Crystal record: Na3Li2CoF8 (R-3m)

The starting structure is that of Li5CuF8 (R-3m), with Cu replaced by Co, and the Li on one of its sites replaced by Na.

VASP relaxed the atoms and the lattice in PBE+U, with PBE PAW potentials (Li_sv, F, Na_pv, Co), a 520 eV cutoff, Gaussian smearing of 0.05 eV, U = 3.32 eV on Co d and 5×5×5 k-points along the computed cell's own vectors. r2SCAN was run once at that geometry, with no U, from the same starting spins. The spins are collinear and spin–orbit coupling is left out, so no moment has an orbital part. An atom's moment is the part within a sphere round it, so the atoms' moments needn't add up to the cell's. In a test, such moments on V to Ni lay typically 0.2 to 0.4 μB from measured ordered moments. In a test, a search of spin orders like the one below ended with antiparallel spins for three in four known antiferromagnets, and with parallel ones for seven in eight ferromagnets.

Computing times, on virtual CPUs of a shared Intel Xeon server
Method | k-points | Work | Runs | Total CPU time
PBE+U (VASP) | 5×5×5 | 1 cell of 14 atoms, relaxed | 13 | 9.2 h
r2SCAN (VASP) | 5×5×5 | 1 cell of 14 atoms, fixed geometry | 1 | 36 min
A total includes any relaxation, mostly from another method's geometry, and further runs for band edges, spin states, other properties or references, whose cells and meshes can differ.

The PBE+U formation energy is against the pure elements, each relaxed by the same method but with no U on Co. It includes the fitted corrections of Wang et al. (2021) that the Materials Project uses: −0.462 eV for each F and −1.638 eV for each Co. In a test on known compounds, such values lay typically 0.05 eV per atom from measured enthalpies, and over 0.18 in one case of ten. It doesn't show whether the crystal is stable against other compounds.

The crystal is trigonal (R-3m). Its 14-atom cell in fractional coordinates:
a, b, c = 6.446, 6.446, 6.446 Å; α, β, γ = 57.53°, 57.53°, 57.53°
Li 0.8568 0.8568 0.8568
Li 0.1432 0.1432 0.1432
F 0.7188 0.7188 0.2657
F 0.7449 0.7449 0.7449
F 0.7188 0.2657 0.7188
F 0.7343 0.2812 0.2812
F 0.2657 0.7188 0.7188
F 0.2812 0.7343 0.2812
F 0.2551 0.2551 0.2551
F 0.2812 0.2812 0.7343
Na 0 0.5 0.5
Na 0.5 0 0.5
Na 0.5 0.5 0
Co 0.5 0.5 0.5

Spin moments in μB, in the same order of atoms:
PBE+U: 0.00 0.00 0.11 0.00 0.11 0.11 0.11 0.11 0.00 0.11 0.00 0.00 0.00 3.25
r2SCAN: 0.00 0.00 0.12 0.00 0.12 0.12 0.12 0.12 0.00 0.12 0.00 0.00 0.00 3.22

Property | Method and value
Net spin moment of the 14-atom cell | PBE+U gives 4.00 μB, r2SCAN gives 4.00 μB
Formation energy | PBE+U gives −2.804 eV/atom
Volume | PBE+U gives 12.76 Å³ per atom

In PBE+U the state given has parallel spins, and a gap at the computed k-points. Its spins started with sizes of 4 μB on Co. The crystal was first relaxed from a start with parallel spins, and two other patterns of signs were then tried at that geometry. The first state is the one given. The nearest other had antiparallel spins that cancel, and lay within 1 meV per atom of Co of it, above or below. So small a difference leaves the true order open. The same was done from low starting moments on Co, which ended 30 meV per atom higher, with no moment on Co. The relaxation kept the symmetry of the atoms and their starting spins. Any distortions of under 0.02 Å were then averaged out.